Monoclinic Ag3Sn2 from first principles

This crystal was derived from Ag3In2 (C2/m) by replacing In by Sn.

How was it computed?
The DFT code relaxed the cell in r2SCAN, with the DFT code's soft PAW datasets, plane waves to 500 eV, Gaussian smearing of 0.1 eV. A copy was also relaxed with the hybrid HSE06 and PBEsol.

Computing times, on virtual CPUs of a shared AMD EPYC server
Method | k-points | One run
r2SCAN | 8×8×9 | 83 s on 1 CPU
PBEsol | 8×8×9 | 52 s on 1 CPU
r2SCAN+SOC | 8×8×9 | 1.8 min on 2 CPUs
HSE06 | 7×7×7 | 47 s on 6 CPUs
HSE12s | 7×7×7 | 64 s on 6 CPUs
One run is the wall time to compute the 5-atom cell from scratch, at fixed geometry with those k-points, plus any analysis of its bands, orbitals and charges, which differs between methods.

A machine-learned potential finds that this structure, once disturbed, distorts and gains at least 41 meV per atom. HSE06 tends to make a metal's bands too wide and its moments too large, so a GGA is often nearer to measurement. The density of states is a broadened average over interpolated bands, and can be 20% or more from the value at the Fermi level itself.

Where are the atoms?
{"space_group": "C2/m (No. 12)", "abc_angstrom": [9.335, 5.622, 4.646], "angles": [90, 117.25, 90], "sites": [["Ag", "2a", 0, 0, 0], ["Ag", "4h", 0, 0.2608, 0.5], ["Sn", "4i", 0.6906, 0, 0.1684]]}

What does the calculation predict?
Property | Method and value
Formation energy (eV/atom) | r2SCAN gives 0.162, HSE06 gives 0.117, PBEsol gives 0.059
Volume per atom (Å³) | r2SCAN gives 21.68, HSE06 gives 21.88, PBEsol gives 20.96
Density of states at E_F (states/eV per atom) | r2SCAN gives 0.32, HSE06 gives 0.31, PBEsol gives 0.33
Highest phonon at Γ (cm⁻¹) | PBEsol gives 196

It has no band gap in r2SCAN, and the states at the Fermi level are mainly Sn p. It has none in HSE06 or HSE12s either.

What is known of its stability?
At 0 K, PBEsol finds it unstable, with imaginary vibration at the zone centre (down to 36i cm⁻¹). The machine-learned potential MACE-MPA-0 relaxes the crystal into a higher symmetry, or very nearly so. In r2SCAN it is unstable against its elements.